Relaxed structures: MgMnSb2

In MgMnSb2, every Mg atom was replaced by Li, Zn or Cd. Each began in the structure of MgMnSb2, and the atoms and the lattice relaxed within its symmetry.

LiMnSb2 (P4/nmm), held on the lattice of MgMnSb2, spin-polarized, relaxed in PBEsol (VASP):
{"group": "P4/nmm", "origin": 2, "cell": {"a": 4.217, "c": 9.716}, "sites": [["Li", "2c", 0.25, 0.25, 0.2651], ["Mn", "2b", 0.25, 0.75, 0.5], ["Sb", "2a", 0.25, 0.75, 0], ["Sb", "2c", 0.25, 0.25, 0.6648]]}
